Mg3Y3PtAuAl (P-6)

Mg3Y3PtAuAl was built from Mg3Y3PtCuAl (P-6) by replacing Cu by Au.

VASP relaxed the cell in PBEsol, with PBE PAW potentials (Mg, Al, Y_sv, Pt, Au), a 500 eV cutoff, Gaussian smearing of 0.1 eV. A copy was also relaxed with the machine-learned potential MACE-MPA-0 and r2SCAN (VASP).

Computing times, on virtual CPUs of a shared Intel Xeon server
Method | k-points | One run
PBEsol (VASP) | 5×5×8 | 2.6 min on 1 CPU
r2SCAN (VASP) | 5×5×8 | 3.9 min on 4 CPUs
HSE06 (VASP) | 6×6×8 | 34 min on 16 CPUs
MACE-MPA-0 | n/a | under 1 s on 1 CPU
One run is the wall time to compute the 9-atom cell from scratch, at fixed geometry with those k-points, plus any analysis of its bands, orbitals and charges, which differs between methods. HSE06 (VASP) takes its exact exchange from every second k-point along each axis.

Optical values are for the mean permittivity over polarisations, from direct transitions, broadened by 0.1 eV or more, and lack excitons, local fields and phonons. They have a k-mesh of their own (8×8×12), which can leave them a few per cent off. Free electrons have Gaussian fillings of 0.2 eV here, and an assumed damping of 0.1 eV. In tests on known metals, the reflectance of orange or red light was typically 5 points off, but up to 30 in coloured ones such as copper and gold. In tests on known crystals, the index and extinction at 193 nm were typically 0.1 off, and at times 0.6.

The crystal is hexagonal (P-6). Its primitive cell in POSCAR format:
Mg3Y3PtAuAl
1.0
7.6725 0 0
-3.8363 6.6446 0
0 0 3.8932
Mg Al Au Y Pt
3 1 1 3 1
Direct
0.08 0.662 0.5
0.5819 0.92 0.5
0.338 0.4181 0.5
0.6667 0.3333 0.5
0.3333 0.6667 0
0.3083 0.0621 0
0.7538 0.6917 0
0.9379 0.2462 0
0 0 0.5

At 0 K, MACE-MPA-0 finds no imaginary vibration in a supercell of 18 atoms.

Property | PBEsol | MACE-MPA-0 | r2SCAN
Formation energy (eV/atom) | −0.650 | −0.666 | −0.717
Volume per atom (Å³) | 22.05 | 22.84 | 22.50
Reflectance at 589 nm (%) | 62.4 | n/a | 62.1
Refractive index at 589 nm | 2.20 | n/a | 2.43
Extinction coefficient at 193 nm | 1.94 | n/a | 1.93
Bulk modulus (GPa) | n/a | 65 | n/a

It has no band gap in PBEsol. It has none in HSE06 either.